Relaxed structures: UBC

Biaxial strain was applied to UBC in the (001) plane. Positive strain is tensile. Indices refer to the conventional cell of the ordered crystal (Cmcm). The atoms and the rest of the lattice relaxed, so that the only stress is the imposed one.

UBC (Cmcm), relaxed in r2SCAN (our DFT code):
{"group": "Cmcm", "cell": {"a": 3.619, "b": 11.912, "c": 3.291}, "sites": [["B", "4c", 0, 0.0343, 0.75], ["C", "4c", 0, 0.1665, 0.75], ["U", "4c", 0, 0.3623, 0.75]]}

UBC (Cmcm), relaxed in PBEsol (our DFT code):
{"group": "Cmcm", "cell": {"a": 3.595, "b": 11.845, "c": 3.245}, "sites": [["B", "4c", 0, 0.0341, 0.75], ["C", "4c", 0, 0.1672, 0.75], ["U", "4c", 0, 0.3625, 0.75]]}

UBC (Cmcm), relaxed in PBEsol+SOC (our DFT code):
{"group": "Cmcm", "cell": {"a": 3.579, "b": 11.851, "c": 3.26}, "sites": [["B", "4c", 0, 0.034, 0.75], ["C", "4c", 0, 0.1672, 0.75], ["U", "4c", 0, 0.3623, 0.75]]}

UBC (Cmcm), relaxed in r2SCAN+D3(BJ)+SOC (our DFT code):
{"group": "Cmcm", "cell": {"a": 3.594, "b": 11.88, "c": 3.288}, "sites": [["B", "4c", 0, 0.0341, 0.75], ["C", "4c", 0, 0.1666, 0.75], ["U", "4c", 0, 0.3624, 0.75]]}

UBC (Cmcm), relaxed in TM (VASP):
{"group": "Cmcm", "cell": {"a": 3.583, "b": 11.837, "c": 3.252}, "sites": [["B", "4c", 0, 0.034, 0.75], ["C", "4c", 0, 0.1675, 0.75], ["U", "4c", 0, 0.3631, 0.75]]}

UBC (Cmcm), relaxed in HSE06 (our DFT code):
{"group": "Cmcm", "cell": {"a": 3.553, "b": 11.807, "c": 3.269}, "sites": [["B", "4c", 0, 0.034, 0.75], ["C", "4c", 0, 0.1675, 0.75], ["U", "4c", 0, 0.3628, 0.75]]}

UBC (Cmcm), +0.8% biaxial strain in the (001) plane, relaxed in r2SCAN (our DFT code):
{"group": "Cmcm", "cell": {"a": 3.648, "b": 12.009, "c": 3.269}, "sites": [["B", "4c", 0, 0.0344, 0.75], ["C", "4c", 0, 0.166, 0.75], ["U", "4c", 0, 0.3621, 0.75]]}

UBC (Cmcm), +0.8% biaxial strain in the (001) plane, relaxed in PBEsol (our DFT code):
{"group": "Cmcm", "cell": {"a": 3.623, "b": 11.94, "c": 3.223}, "sites": [["B", "4c", 0, 0.0343, 0.75], ["C", "4c", 0, 0.1668, 0.75], ["U", "4c", 0, 0.3622, 0.75]]}

UBC (Cmcm), +0.8% biaxial strain in the (001) plane, relaxed in PBEsol+SOC (our DFT code):
{"group": "Cmcm", "cell": {"a": 3.607, "b": 11.948, "c": 3.239}, "sites": [["B", "4c", 0, 0.0342, 0.75], ["C", "4c", 0, 0.1668, 0.75], ["U", "4c", 0, 0.362, 0.75]]}

UBC (Cmcm), +0.8% biaxial strain in the (001) plane, relaxed in HSE06 (our DFT code):
{"group": "Cmcm", "cell": {"a": 3.584, "b": 11.899, "c": 3.248}, "sites": [["B", "4c", 0, 0.0342, 0.75], ["C", "4c", 0, 0.1671, 0.75], ["U", "4c", 0, 0.3626, 0.75]]}

UBC (Cmcm), +1.6% biaxial strain in the (001) plane, relaxed in r2SCAN (our DFT code):
{"group": "Cmcm", "cell": {"a": 3.677, "b": 12.104, "c": 3.248}, "sites": [["B", "4c", 0, 0.0345, 0.75], ["C", "4c", 0, 0.1656, 0.75], ["U", "4c", 0, 0.3619, 0.75]]}

UBC (Cmcm), +1.6% biaxial strain in the (001) plane, relaxed in PBEsol (our DFT code):
{"group": "Cmcm", "cell": {"a": 3.652, "b": 12.035, "c": 3.201}, "sites": [["B", "4c", 0, 0.0345, 0.75], ["C", "4c", 0, 0.1664, 0.75], ["U", "4c", 0, 0.362, 0.75]]}

UBC (Cmcm), +1.6% biaxial strain in the (001) plane, relaxed in PBEsol+SOC (our DFT code):
{"group": "Cmcm", "cell": {"a": 3.636, "b": 12.043, "c": 3.219}, "sites": [["B", "4c", 0, 0.0344, 0.75], ["C", "4c", 0, 0.1664, 0.75], ["U", "4c", 0, 0.3617, 0.75]]}

UBC (Cmcm), +1.6% biaxial strain in the (001) plane, relaxed in HSE06 (our DFT code):
{"group": "Cmcm", "cell": {"a": 3.612, "b": 11.994, "c": 3.229}, "sites": [["B", "4c", 0, 0.0343, 0.75], ["C", "4c", 0, 0.1666, 0.75], ["U", "4c", 0, 0.3624, 0.75]]}

UBC (Cmcm), +2.4% biaxial strain in the (001) plane, relaxed in r2SCAN (our DFT code):
{"group": "Cmcm", "cell": {"a": 3.706, "b": 12.2, "c": 3.228}, "sites": [["B", "4c", 0, 0.0346, 0.75], ["C", "4c", 0, 0.1651, 0.75], ["U", "4c", 0, 0.3616, 0.75]]}

UBC (Cmcm), +2.4% biaxial strain in the (001) plane, relaxed in PBEsol (our DFT code):
{"group": "Cmcm", "cell": {"a": 3.681, "b": 12.129, "c": 3.181}, "sites": [["B", "4c", 0, 0.0347, 0.75], ["C", "4c", 0, 0.1659, 0.75], ["U", "4c", 0, 0.3618, 0.75]]}

UBC (Cmcm), +2.4% biaxial strain in the (001) plane, relaxed in PBEsol+SOC (our DFT code):
{"group": "Cmcm", "cell": {"a": 3.665, "b": 12.138, "c": 3.199}, "sites": [["B", "4c", 0, 0.0346, 0.75], ["C", "4c", 0, 0.1659, 0.75], ["U", "4c", 0, 0.3614, 0.75]]}

UBC (Cmcm), +2.4% biaxial strain in the (001) plane, relaxed in r2SCAN+D3(BJ)+SOC (our DFT code):
{"group": "Cmcm", "cell": {"a": 3.68, "b": 12.166, "c": 3.228}, "sites": [["B", "4c", 0, 0.0345, 0.75], ["C", "4c", 0, 0.1653, 0.75], ["U", "4c", 0, 0.3616, 0.75]]}

UBC (Cmcm), +2.4% biaxial strain in the (001) plane, relaxed in TM (VASP):
{"group": "Cmcm", "cell": {"a": 3.669, "b": 12.121, "c": 3.189}, "sites": [["B", "4c", 0, 0.0344, 0.75], ["C", "4c", 0, 0.1662, 0.75], ["U", "4c", 0, 0.3626, 0.75]]}

UBC (Cmcm), +2.4% biaxial strain in the (001) plane, relaxed in HSE06 (our DFT code):
{"group": "Cmcm", "cell": {"a": 3.64, "b": 12.088, "c": 3.212}, "sites": [["B", "4c", 0, 0.0345, 0.75], ["C", "4c", 0, 0.1662, 0.75], ["U", "4c", 0, 0.3622, 0.75]]}

UBC (Cmcm), +2.4% biaxial strain in the (001) plane, other dimensions held, relaxed in r2SCAN (our DFT code):
{"group": "Cmcm", "cell": {"a": 3.706, "b": 12.2, "c": 3.291}, "sites": [["B", "4c", 0, 0.0348, 0.75], ["C", "4c", 0, 0.1652, 0.75], ["U", "4c", 0, 0.3612, 0.75]]}

UBC (Cmcm), +2.4% biaxial strain in the (001) plane, other dimensions held, relaxed in PBEsol (our DFT code):
{"group": "Cmcm", "cell": {"a": 3.681, "b": 12.129, "c": 3.245}, "sites": [["B", "4c", 0, 0.0347, 0.75], ["C", "4c", 0, 0.1659, 0.75], ["U", "4c", 0, 0.3613, 0.75]]}

UBC (Cmcm), +2.4% biaxial strain in the (001) plane, other dimensions held, relaxed in PBEsol+SOC (our DFT code):
{"group": "Cmcm", "cell": {"a": 3.665, "b": 12.138, "c": 3.26}, "sites": [["B", "4c", 0, 0.0346, 0.75], ["C", "4c", 0, 0.1659, 0.75], ["U", "4c", 0, 0.361, 0.75]]}

UBC (Cmcm), +2.4% biaxial strain in the (001) plane, other dimensions held, relaxed in HSE06 (our DFT code):
{"group": "Cmcm", "cell": {"a": 3.64, "b": 12.088, "c": 3.269}, "sites": [["B", "4c", 0, 0.0346, 0.75], ["C", "4c", 0, 0.1663, 0.75], ["U", "4c", 0, 0.3619, 0.75]]}
